Crystal record: B6AsN5 (P31m)

This crystal was modelled from BAs (P63mc) by replacing 83.3% of the As by N in an ordered pattern.

We optimised the atoms and lattice with plane-wave PBEsol, keeping the symmetry.

Computing times, on virtual CPUs of a shared Intel Xeon (Granite Rapids) server
Method | k-points | Work | Runs | Total CPU time
PBEsol | 4×5×5 | 5 cells of 12 atoms, relaxed, some with phonons, elastic constants and permittivity | 164 | 79 min
This crystal was computed as one of a series. A total includes any relaxation, mostly from another method's geometry, and further runs for band edges, spin states, other properties or references, whose cells and meshes can differ.

The hardness isn't simulated, but is estimated as 0.151 times the shear modulus, by Teter's empirical rule. In tests on known covalent crystals, that was typically within 20% of the measured hardness, and at times 50% off. It leaves out the hardening of real samples by alloying, dopants and other defects.

data_B6AsN5
_symmetry_space_group_name_H-M 'P31m'
_symmetry_Int_Tables_number 157
_cell_length_a 4.664
_cell_length_b 4.664
_cell_length_c 4.458
_cell_angle_alpha 90
_cell_angle_beta 90
_cell_angle_gamma 120
loop_
_atom_site_label
_atom_site_fract_x
_atom_site_fract_y
_atom_site_fract_z
B1 0 0.6131 0.3611
B2 0.3333 0.6667 0.8689
B3 0 0 0.9307
N1 0 0.6485 0.0016
N2 0.3333 0.6667 0.4949
As1 0 0 0.5033

At 0 K, PBEsol finds no imaginary vibration at the zone centre. Its PBEsol energy of mixing from BAs and BN in the P63mc structure is +417 meV/atom.

Property | PBEsol
Band gap (eV) | 3.45
Formation energy (eV/atom) | −0.698
Volume per atom (Å³) | 7.00
Mean static permittivity | 8.1
Bulk modulus (GPa) | 305
Vickers hardness estimate (GPa) | 42.6
Harmonic-mean electron mass (m_e) | 0.393

In PBEsol the gap is direct in this ordered cell; the valence edge is mainly N p, As p and B p; the conduction edge is mainly B p and N p. The tight-binding model GFN1-xTB disagrees on the harmonic-mean electron mass, giving 1.777 m_e.